Computed properties of AlZrC2 (R-3m)

AlZrC2 was derived from HfZrC2 (R-3m; itself made from HfC by substitution) by replacing Hf by Al.

Method
PBEsol: plane-wave DFT, gave the structure
SevenNet-0: machine-learned potential, relaxed for itself

Computing times, on virtual CPUs of a shared Intel Xeon (Granite Rapids) server
Method | k-points | One run
PBEsol | 13×13×13 | 20 s on 1 CPU
r2SCAN | 13×13×13 | 53 s on 1 CPU
SevenNet-0 | n/a | under 1 s on 1 CPU
One run is the wall time to compute the 4-atom cell from scratch, at fixed geometry with those k-points, plus any analysis of its bands, orbitals and charges, which differs between methods.

The formation energy's elemental references include diamond-cubic C. The plasma energy is the unscreened one, from the bands' slopes on the Fermi surface, which was sampled on a fine grid of its own, and not on the k-mesh. It is not the plasmon's energy, which is shifted by transitions between bands. Among metals that have been measured, Drude fits to optical data mostly come within 10% of such values for simple and noble metals. They are up to about 40% lower for transition metals and their compounds, and lower still for strongly correlated ones. The mean over directions is a root mean square. The resistivity is only the part that phonons cause in a perfect, ordered crystal, by the Boltzmann equation with harmonic phonons and no thermal expansion. In tests, half of 39 compounds measured 1.2 to 2 times PBEsol's, in part from their defects. A third measured more, carbides often several times as much, and a few somewhat less. The mean over directions is the inverse of the mean conductivity, and is near a polycrystal's value.

Properties
Method | Formation energy (eV/atom) | Volume per atom (Å³) | Resistivity from phonons at 300 K (mean over directions), in μΩ cm | Drude plasma energy (mean over directions), in eV
PBEsol | −0.081 | 11.30 | 19.4 | 5.62
SevenNet-0 | −0.156 | 11.53 | n/a | n/a

It has no band gap in PBEsol, and the states at the Fermi level are mainly C p.

Stability
At 0 K, PBEsol finds no imaginary vibration in a supercell of 108 atoms.

Structure
The crystal is trigonal (R-3m). Its primitive cell in JSON:
{"lattice_angstrom": [[1.6216, 2.8086, 0.0], [-1.6216, 2.8086, 0.0], [0.0, -1.8724, 4.9629]], "species": ["C", "C", "Zr", "Al"], "fractional": [[0.2543, 0.2543, 0.7629], [0.7457, 0.7457, 0.2371], [0.5, 0.5, 0.5], [0.0, 0.0, 0.0]]}